Relaxed structures: AgCu2In

In AgCu2In, every Cu atom was replaced by Ni or Au. Each began in the structure of AgCu2In, and the atoms and the lattice relaxed within its symmetry.

AgNi2In (F-43m), unstable to distortion according to a learned potential, relaxed in PBEsol:
{"group": "F-43m", "cell": {"a": 6.111}, "sites": [["Ag", "4c", 0.25, 0.25, 0.25], ["In", "4a", 0, 0, 0], ["Ni", "4b", 0, 0, 0.5], ["Ni", "4d", 0.25, 0.25, 0.75]]}

AgNi2In (F-43m), unstable to distortion according to a learned potential, relaxed in r2SCAN:
{"group": "F-43m", "cell": {"a": 6.144}, "sites": [["Ag", "4c", 0.25, 0.25, 0.25], ["In", "4a", 0, 0, 0], ["Ni", "4b", 0, 0, 0.5], ["Ni", "4d", 0.25, 0.25, 0.75]]}

AgAu2In (F-43m), held on the lattice of AgCu2In, relaxed in PBEsol:
{"group": "F-43m", "cell": {"a": 6.233}, "sites": [["Ag", "4c", 0.25, 0.25, 0.25], ["Au", "4b", 0, 0, 0.5], ["Au", "4d", 0.25, 0.25, 0.75], ["In", "4a", 0, 0, 0]]}

AgAu2In (F-43m), held on the lattice of AgCu2In, relaxed in r2SCAN:
{"group": "F-43m", "cell": {"a": 6.275}, "sites": [["Ag", "4c", 0.25, 0.25, 0.25], ["Au", "4b", 0, 0, 0.5], ["Au", "4d", 0.25, 0.25, 0.75], ["In", "4a", 0, 0, 0]]}
